Relaxed structures: SnGeSb2Te5

Films of SnGeSb2Te5 with (010) faces were cut to different thicknesses. Each has the bulk's composition, and bare surfaces. Indices refer to the conventional cell of the ordered crystal (Cm). The in-plane lattice was held at the bulk's, and all atoms relaxed.

SnGeSb2Te5 (Cm), relaxed in r2SCAN (VASP):
{"group": "Cm", "cell": {"a": 13.723, "b": 6.178, "c": 9.706, "beta": 134.04}, "sites": [["Ge", "2a", 0.4819, 0, 0.9702], ["Sb", "2a", 0.1901, 0.5, 0.8084], ["Sb", "2a", 0.3163, 0, 0.2049], ["Sn", "2a", 0.0877, 0, 0.3644], ["Te", "2a", 0.1018, 0.5, 0.4086], ["Te", "2a", 0.2142, 0, 0.82], ["Te", "2a", 0.3002, 0.5, 0.2057], ["Te", "2a", 0.4081, 0, 0.6234], ["Te", "2a", 0.4996, 0.5, 0.9944]]}

The (010) surface of SnGeSb2Te5 (Cm), 6.2 Å film, relaxed in r2SCAN (VASP):
18
Lattice="9.8658 -0.0077 0 -0.1565 9.7046 0 0 0 16.1071" pbc="T T F"
Te 0.763 6.94 6.252
Te 6.716 8.91 6.54
Te 8.749 2.977 6.618
Te 4.822 4.731 6.605
Sn 3.934 7.567 6.615
Te 2.831 1.057 6.653
Sb 7.995 5.816 6.67
Sb 1.855 3.872 6.819
Ge -0.017 9.534 6.809
Ge 4.994 4.678 9.298
Sb 6.709 8.72 9.288
Sb 3.141 0.968 9.437
Sn 8.945 2.711 9.492
Te 7.686 5.906 9.454
Te 3.738 7.833 9.489
Te 9.677 9.579 9.502
Te 1.862 4.062 9.567
Te 5.774 2.084 9.855

The (010) surface of SnGeSb2Te5 (Cm), 9.3 Å film, relaxed in r2SCAN (VASP):
27
Lattice="9.8658 -0.0077 0 -0.1565 9.7046 0 0 0 19.2142" pbc="T T F"
Te 0.69 7.006 6.238
Te 2.7 0.974 6.578
Te 8.843 3.079 6.61
Sb 1.778 3.69 6.642
Sb 7.862 5.963 6.582
Sn 4.045 7.517 6.617
Te 6.723 8.779 6.594
Te 4.877 4.784 6.709
Ge 0 9.518 6.809
Sb 3.136 1.053 9.607
Te 5.841 2.022 9.607
Sn 8.992 2.836 9.607
Te 1.898 4.047 9.607
Ge 5.074 4.67 9.607
Te 7.749 5.901 9.607
Te 3.706 7.832 9.607
Sb 6.708 8.716 9.607
Te 9.676 9.651 9.607
Ge 0 9.518 12.405
Te 4.877 4.784 12.505
Te 2.7 0.974 12.636
Te 8.843 3.079 12.604
Sb 1.778 3.69 12.572
Sb 7.862 5.963 12.632
Sn 4.045 7.517 12.597
Te 6.723 8.779 12.62
Te 0.69 7.006 12.976

The (010) surface of SnGeSb2Te5 (Cm), 12.4 Å film, relaxed in r2SCAN (VASP):
36
Lattice="9.8658 -0.0077 0 -0.1565 9.7046 0 0 0 22.3213" pbc="T T F"
Te 0.757 6.965 6.234
Te 6.719 8.895 6.432
Te 8.781 2.986 6.452
Te 4.828 4.739 6.525
Sn 3.973 7.554 6.534
Te 2.795 1.048 6.552
Sb 8.013 5.8 6.589
Sb 1.855 3.831 6.747
Ge -0.038 9.554 6.76
Ge 4.993 4.66 9.242
Sb 6.73 8.723 9.204
Sb 3.143 0.975 9.372
Sn 8.93 2.755 9.392
Te 7.658 5.887 9.408
Te 3.739 7.829 9.431
Te 1.845 4.056 9.525
Te 9.661 9.632 9.476
Te 5.79 2.056 9.703
Te 0.779 6.912 12.618
Te 4.806 4.783 12.846
Te 6.7 8.904 12.796
Te 2.804 1.038 12.914
Te 8.75 2.973 12.89
Sb 7.997 5.823 12.949
Sn 3.919 7.611 12.929
Sb 1.875 3.874 13.118
Ge -0.018 9.516 13.079
Ge 4.973 4.697 15.561
Sb 6.71 8.68 15.574
Sb 3.158 0.952 15.732
Sn 8.984 2.698 15.787
Te 7.65 5.897 15.77
Te 9.682 9.588 15.796
Te 1.864 4.046 15.889
Te 3.77 7.842 15.87
Te 5.768 2.109 16.087
